Computed properties of Cu2VGaO4 (P-6m2)

This crystal was modelled from CuAlO2 (P63/mmc) by making a 2 + 2 superlattice of Al and Ga (0001) planes, then replacing Al by V.

The geometry is from r2SCAN (our DFT code, 500 eV cutoff) under symmetry constraints. Values from PBEsol (our DFT code) and the machine-learned potential MACE-MPA-0 follow a separate relaxation.

Computing times, on virtual CPUs of a shared AMD EPYC server
Method | k-points | One run
r2SCAN (our DFT code) | 12×12×2 | 3.3 min on 2 CPUs
PBEsol (our DFT code) | 12×12×2 | 3.1 min on 1 CPU
HSE06 (VASP) | 7×7×1 | not given
MACE-MPA-0 | n/a | under 1 s on 1 CPU
PBEsol+DMFT (w2dynamics) | 14×14×2 | not given
One run is the wall time to compute the 16-atom cell from scratch, at fixed geometry with those k-points, plus any analysis of its bands, orbitals and charges, which differs between methods. DMFT's k-points and times are for primitive cells, which can have fewer atoms, and one run covers its bands and all the iterations of its loop.

Bulk Cu2VGaO4 was computed with parallel spins. At its relaxed geometry under PBEsol, one antiparallel start ends within 15 meV per magnetic atom, so the true order is left open. A review of the runs doubts the band gap from r2SCAN (our DFT code), as the run may have ended in a false, metastable or unconverged electronic or spin state.

The crystal is hexagonal (P-6m2). Its primitive cell in extended XYZ format, in Å:
16
Lattice="2.9592 0 0 -1.4796 2.5628 0 0 0 23.0486" pbc="T T T"
O 1.48 0.854 1.03
O 1.48 0.854 12.566
O 0 1.709 10.442
O 0 1.709 22.057
O 0 1.709 6.754
O 0 1.709 18.369
O 1.48 0.854 4.732
O 1.48 0.854 16.244
Ga 0 0 0.02
Ga 0 0 5.742
V 0 0 11.504
V 0 0 17.307
Cu 1.48 0.854 2.881
Cu 1.48 0.854 14.405
Cu 0 1.709 8.608
Cu 0 1.709 20.203

Method | Formation energy (eV/atom) | Spin moment per atom (μB) | Volume per atom (Å³) | Bulk modulus (GPa)
r2SCAN | −1.673 | 0.25 | 10.92 | n/a
PBEsol | −1.484 | 0.25 | 10.79 | n/a
MACE-MPA-0 | n/a | n/a | 11.71 | 136

It has no band gap in r2SCAN, and the states at the Fermi level are mainly V d. The hybrid HSE06 in our DFT code has no result, as its electronic state failed the program's own checks. Dynamical mean-field theory (PBEsol+DMFT in w2dynamics; U = 5.8 eV and J = 0.64 eV on V d; a static U of 8 eV on O p) describes the paramagnet at 600 K. Such results depend on U and J, and a gap is typically 0.6 eV off. The paramagnet is an insulator, whose states are 71% V d just below the gap and 88% just above. It has a gap of about 0.3 eV and unscreened d moments of up to 1.9 μB.

At 0 K, MACE-MPA-0 finds no imaginary vibration in a supercell of 64 atoms.